Crystal record: MgGeZn2O4 (Cm)

This crystal was derived from MgCdZn2O4 (Cm; itself made from ZnO by substitution) by replacing Cd by Ge.

Method
The geometry is from PBEsol (VASP, 520 eV cutoff) under symmetry constraints. Values from the machine-learned potential MACE-MPA-0 follow a separate relaxation.

Computing times, on virtual CPUs of a shared server
Method | k-points | One run
PBEsol (VASP) | 12×8×12 | 2.6 min on 6 CPUs
MACE-MPA-0 | n/a | under 1 s on 1 CPU
One run is the wall time to compute the 8-atom cell from scratch, at fixed geometry with those k-points, plus any analysis of its bands, orbitals and charges, which differs between methods.

In PBEsol, the valence edge lies off the points of symmetry and was only roughly located, which at times puts the hole mass 10% or more off.

Structure
{"space_group": "Cm (No. 8)", "abc_angstrom": [11.86, 3.269, 5.529], "angles": [90, 114.03, 90], "sites": [["O", "2a", 0.0472, 0, 0.4222], ["O", "2a", 0.7295, 0, 0.3926], ["O", "2a", 0.5872, 0, 0.8659], ["O", "2a", 0.3378, 0, 0.9882], ["Mg", "2a", 0.241, 0, 0.5912], ["Zn", "2a", 0.7765, 0, 0.0987], ["Zn", "2a", 0.5302, 0, 0.1925], ["Ge", "2a", 0.9899, 0, 0.6881]]}

Mg has 4 O at 1.94 to 2.10 Å; Ge has 3 O at 1.85 to 2.01 Å.

Stability
At 0 K, MACE-MPA-0 finds no imaginary vibration in a supercell of 16 atoms.

Properties
Band gap (eV): PBEsol gives 1.59
Formation energy (eV/atom): PBEsol gives −1.610, MACE-MPA-0 gives −1.678
Volume per atom (Å³): PBEsol gives 12.24, MACE-MPA-0 gives 12.96
Bulk modulus (GPa): MACE-MPA-0 gives 87
Harmonic-mean electron mass (m_e): PBEsol gives 0.808
Harmonic-mean hole mass (m_e): PBEsol gives 1.01

In PBEsol the gap is indirect; the valence edge is mainly O p; the conduction edge is mainly O p and Ge p.